Relaxed structures: Bi2Se2Te

In Bi2Se2Te, one Bi atom in 14 was replaced by Mo or Hf. All runs used one cell of 35 atoms, in which the atoms and the lattice relaxed.

Bi2Se2Te (R-3m), relaxed in r2SCAN+rVV10:
{"group": "R-3m", "cell": {"a": 4.236, "c": 29.803}, "sites": [["Bi", "6c", 0, 0, 0.4045], ["Se", "6c", 0, 0, 0.2119], ["Te", "3a", 0, 0, 0]]}

Bi2Se2Te (R-3m), relaxed in rVV10:
{"group": "R-3m", "cell": {"a": 4.328, "c": 29.521}, "sites": [["Bi", "6c", 0, 0, 0.4062], ["Se", "6c", 0, 0, 0.2087], ["Te", "3a", 0, 0, 0]]}

Mo substituting for Bi in Bi2Se2Te (R-3m), 1 in 14, spin-polarized, relaxed in r2SCAN+rVV10:
{"group": "R3", "cell": {"a": 11.14, "c": 29.685}, "sites": [["Bi", "3a", 0, 0, 0.4535], ["Bi", "9b", 0.0494, 0.8096, 0.1196], ["Bi", "9b", 0.0518, 0.8101, 0.9293], ["Bi", "9b", 0.142, 0.4256, 0.263], ["Bi", "9b", 0.1434, 0.4286, 0.4532], ["Mo", "3a", 0, 0, 0.2529], ["Se", "3a", 0, 0, 0.0688], ["Se", "3a", 0, 0, 0.647], ["Se", "9b", 0.0412, 0.8326, 0.305], ["Se", "9b", 0.0418, 0.8059, 0.7357], ["Se", "9b", 0.142, 0.428, 0.069], ["Se", "9b", 0.1432, 0.4265, 0.6468], ["Te", "3a", 0, 0, 0.8579], ["Te", "9b", 0.0501, 0.8106, 0.5241], ["Te", "9b", 0.1521, 0.4407, 0.8608]]}

Mo substituting for Bi in Bi2Se2Te (R-3m), 1 in 14, spin-polarized, relaxed in rVV10:
{"group": "R3", "cell": {"a": 11.382, "c": 29.389}, "sites": [["Bi", "3a", 0, 0, 0.5485], ["Bi", "9b", 0.0475, 0.2382, 0.2151], ["Bi", "9b", 0.0491, 0.2407, 0.4021], ["Bi", "9b", 0.1427, 0.716, 0.549], ["Bi", "9b", 0.1438, 0.7186, 0.7357], ["Mo", "3a", 0, 0, 0.7446], ["Se", "3a", 0, 0, 0.35], ["Se", "3a", 0, 0, 0.9343], ["Se", "9b", 0.0468, 0.2385, 0.6009], ["Se", "9b", 0.0505, 0.2401, 0.0167], ["Se", "9b", 0.1392, 0.7083, 0.934], ["Se", "9b", 0.1675, 0.7076, 0.3591], ["Te", "3a", 0, 0, 0.1417], ["Te", "9b", 0.0442, 0.2237, 0.8053], ["Te", "9b", 0.1444, 0.7172, 0.1424]]}

Hf substituting for Bi in Bi2Se2Te (R-3m), 1 in 14, relaxed in r2SCAN+rVV10:
{"group": "R3", "cell": {"a": 11.266, "c": 29.37}, "sites": [["Bi", "3a", 0, 0, 0.5459], ["Bi", "9b", 0.0446, 0.238, 0.405], ["Bi", "9b", 0.0493, 0.2399, 0.214], ["Bi", "9b", 0.1431, 0.7149, 0.5479], ["Bi", "9b", 0.1467, 0.7196, 0.7379], ["Hf", "3a", 0, 0, 0.7417], ["Se", "3a", 0, 0, 0.355], ["Se", "3a", 0, 0, 0.9315], ["Se", "9b", 0.0476, 0.2391, 0.597], ["Se", "9b", 0.0518, 0.2391, 0.0207], ["Se", "9b", 0.1392, 0.7089, 0.9305], ["Se", "9b", 0.1635, 0.7102, 0.3603], ["Te", "3a", 0, 0, 0.1404], ["Te", "9b", 0.0447, 0.2263, 0.8065], ["Te", "9b", 0.1431, 0.7161, 0.142]]}

Hf substituting for Bi in Bi2Se2Te (R-3m), 1 in 14, relaxed in rVV10:
{"group": "R3", "cell": {"a": 11.491, "c": 29.226}, "sites": [["Bi", "3a", 0, 0, 0.0239], ["Bi", "9b", 0.0479, 0.8094, 0.6885], ["Bi", "9b", 0.0532, 0.8133, 0.5016], ["Bi", "9b", 0.1396, 0.4288, 0.8345], ["Bi", "9b", 0.1421, 0.4269, 0.0227], ["Hf", "3a", 0, 0, 0.8316], ["Se", "3a", 0, 0, 0.2192], ["Se", "3a", 0, 0, 0.637], ["Se", "9b", 0.0423, 0.8063, 0.3048], ["Se", "9b", 0.0433, 0.831, 0.8804], ["Se", "9b", 0.1414, 0.4274, 0.6384], ["Se", "9b", 0.1462, 0.4275, 0.2202], ["Te", "3a", 0, 0, 0.4314], ["Te", "9b", 0.0499, 0.8102, 0.0962], ["Te", "9b", 0.1527, 0.4418, 0.4318]]}
